Relaxed structures: Ta3Pb

Biaxial strain was applied to Ta3Pb in the (110) plane. Positive strain is tensile. The atoms and the rest of the lattice relaxed, so that the only stress is the imposed one.

Ta3Pb (I-42m), relaxed in HISS:
{"group": "I-42m", "cell": {"a": 10.613, "c": 5.595}, "sites": [["Pb", "8g", 0, 0.2939, 0.5], ["Ta", "8f", 0, 0.3283, 0], ["Ta", "8i", 0.0898, 0.0898, 0.2094], ["Ta", "8i", 0.2075, 0.2075, 0.7841]]}

Ta3Pb (I-42m), -1.5% biaxial strain in the (110) plane, relaxed in r2SCAN:
{"group": "Fmm2", "cell": {"a": 14.774, "b": 15.159, "c": 5.615}, "sites": [["Pb", "16e", 0.1485, 0.1498, 0.7496], ["Ta", "8c", 0, 0.0876, 0.0371], ["Ta", "8c", 0, 0.2117, 0.4701], ["Ta", "8d", 0.0898, 0, 0.4685], ["Ta", "8d", 0.2084, 0, 0.027], ["Ta", "16e", 0.1602, 0.1607, 0.249]]}

Ta3Pb (I-42m), -1.5% biaxial strain in the (110) plane, relaxed in PBEsol:
{"group": "Fmm2", "cell": {"a": 14.68, "b": 15.067, "c": 5.579}, "sites": [["Pb", "16e", 0.1478, 0.1487, 0.7492], ["Ta", "8c", 0, 0.0874, 0.0395], ["Ta", "8c", 0, 0.2124, 0.4693], ["Ta", "8d", 0.0897, 0, 0.4659], ["Ta", "8d", 0.2083, 0, 0.0295], ["Ta", "16e", 0.1612, 0.1623, 0.2487]]}

Ta3Pb (I-42m), -1.5% biaxial strain in the (110) plane, relaxed in HSE06:
{"group": "Fmm2", "cell": {"a": 14.77, "b": 15.16, "c": 5.586}, "sites": [["Pb", "16e", 0.1472, 0.1483, 0.7496], ["Ta", "8c", 0, 0.0883, 0.0407], ["Ta", "8c", 0, 0.2096, 0.4669], ["Ta", "8d", 0.0904, 0, 0.4649], ["Ta", "8d", 0.2073, 0, 0.0306], ["Ta", "16e", 0.1625, 0.1633, 0.2489]]}

Ta3Pb (I-42m), -3% biaxial strain in the (110) plane, relaxed in r2SCAN:
{"group": "Fmm2", "cell": {"a": 14.549, "b": 15.575, "c": 5.53}, "sites": [["Pb", "16e", 0.1461, 0.1391, 0.7402], ["Ta", "8c", 0, 0.0853, 0.0519], ["Ta", "8c", 0, 0.232, 0.4861], ["Ta", "8d", 0.0914, 0, 0.4488], ["Ta", "8d", 0.2024, 0, 0.0507], ["Ta", "16e", 0.1639, 0.1779, 0.2411]]}

Ta3Pb (I-42m), -3% biaxial strain in the (110) plane, relaxed in PBEsol:
{"group": "Fmm2", "cell": {"a": 14.457, "b": 15.509, "c": 5.494}, "sites": [["Pb", "16e", 0.1469, 0.1385, 0.7395], ["Ta", "8c", 0, 0.0851, 0.0506], ["Ta", "8c", 0, 0.232, 0.4883], ["Ta", "8d", 0.0912, 0, 0.4488], ["Ta", "8d", 0.2024, 0, 0.0531], ["Ta", "16e", 0.1632, 0.1785, 0.2401]]}

Ta3Pb (I-42m), -3% biaxial strain in the (110) plane, relaxed in HSE06:
{"group": "Fmm2", "cell": {"a": 14.545, "b": 15.543, "c": 5.501}, "sites": [["Pb", "16e", 0.1454, 0.1397, 0.7412], ["Ta", "8c", 0, 0.0853, 0.0518], ["Ta", "8c", 0, 0.2313, 0.4852], ["Ta", "8d", 0.0918, 0, 0.45], ["Ta", "8d", 0.2032, 0, 0.047], ["Ta", "16e", 0.1652, 0.1778, 0.2418]]}

Ta3Pb (I-42m), -4.5% biaxial strain in the (110) plane, relaxed in r2SCAN:
{"group": "Fmm2", "cell": {"a": 14.324, "b": 15.958, "c": 5.444}, "sites": [["Pb", "16e", 0.1442, 0.1376, 0.7373], ["Ta", "8c", 0, 0.0843, 0.0621], ["Ta", "8c", 0, 0.2368, 0.4881], ["Ta", "8d", 0.0921, 0, 0.4529], ["Ta", "8d", 0.2016, 0, 0.0458], ["Ta", "16e", 0.1657, 0.1835, 0.2382]]}

Ta3Pb (I-42m), -4.5% biaxial strain in the (110) plane, relaxed in PBEsol:
{"group": "Fmm2", "cell": {"a": 14.233, "b": 15.877, "c": 5.409}, "sites": [["Pb", "16e", 0.145, 0.1374, 0.7369], ["Ta", "8c", 0, 0.0842, 0.0599], ["Ta", "8c", 0, 0.2365, 0.4895], ["Ta", "8d", 0.092, 0, 0.4534], ["Ta", "8d", 0.2016, 0, 0.0483], ["Ta", "16e", 0.1649, 0.1836, 0.2376]]}

Ta3Pb (I-42m), -4.5% biaxial strain in the (110) plane, relaxed in HSE06:
{"group": "Fmm2", "cell": {"a": 14.32, "b": 15.956, "c": 5.416}, "sites": [["Pb", "16e", 0.1436, 0.138, 0.7378], ["Ta", "8c", 0, 0.0844, 0.0631], ["Ta", "8c", 0, 0.2368, 0.4882], ["Ta", "8d", 0.0924, 0, 0.4536], ["Ta", "8d", 0.2016, 0, 0.0423], ["Ta", "16e", 0.1668, 0.1839, 0.2386]]}

Ta3Pb (I-42m), -4.5% biaxial strain in the (110) plane, relaxed in HISS:
{"group": "Fmm2", "cell": {"a": 14.335, "b": 15.966, "c": 5.345}, "sites": [["Pb", "16e", 0.1427, 0.1381, 0.738], ["Ta", "8c", 0, 0.0844, 0.0641], ["Ta", "8c", 0, 0.2367, 0.4876], ["Ta", "8d", 0.0924, 0, 0.4559], ["Ta", "8d", 0.2021, 0, 0.0384], ["Ta", "16e", 0.1687, 0.1849, 0.239]]}

Ta3Pb (I-42m), -4.5% biaxial strain in the (110) plane, other dimensions held, relaxed in r2SCAN:
{"group": "Fmm2", "cell": {"a": 14.324, "b": 14.999, "c": 5.444}, "sites": [["Pb", "16e", 0.1461, 0.1433, 0.7447], ["Ta", "8c", 0, 0.0854, 0.0418], ["Ta", "8c", 0, 0.2238, 0.4781], ["Ta", "8d", 0.0895, 0, 0.4639], ["Ta", "8d", 0.2077, 0, 0.0371], ["Ta", "16e", 0.1646, 0.1715, 0.2449]]}

Ta3Pb (I-42m), -4.5% biaxial strain in the (110) plane, other dimensions held, relaxed in PBEsol:
{"group": "Fmm2", "cell": {"a": 14.233, "b": 14.904, "c": 5.409}, "sites": [["Pb", "16e", 0.1464, 0.1422, 0.744], ["Ta", "8c", 0, 0.0854, 0.042], ["Ta", "8c", 0, 0.224, 0.479], ["Ta", "8d", 0.0893, 0, 0.4615], ["Ta", "8d", 0.2073, 0, 0.0413], ["Ta", "16e", 0.1647, 0.1728, 0.2441]]}

Ta3Pb (I-42m), -4.5% biaxial strain in the (110) plane, other dimensions held, relaxed in HSE06:
{"group": "Fmm2", "cell": {"a": 14.32, "b": 14.994, "c": 5.416}, "sites": [["Pb", "16e", 0.1455, 0.143, 0.745], ["Ta", "8c", 0, 0.0858, 0.0427], ["Ta", "8c", 0, 0.2232, 0.4773], ["Ta", "8d", 0.09, 0, 0.4626], ["Ta", "8d", 0.2072, 0, 0.0374], ["Ta", "16e", 0.166, 0.1727, 0.245]]}
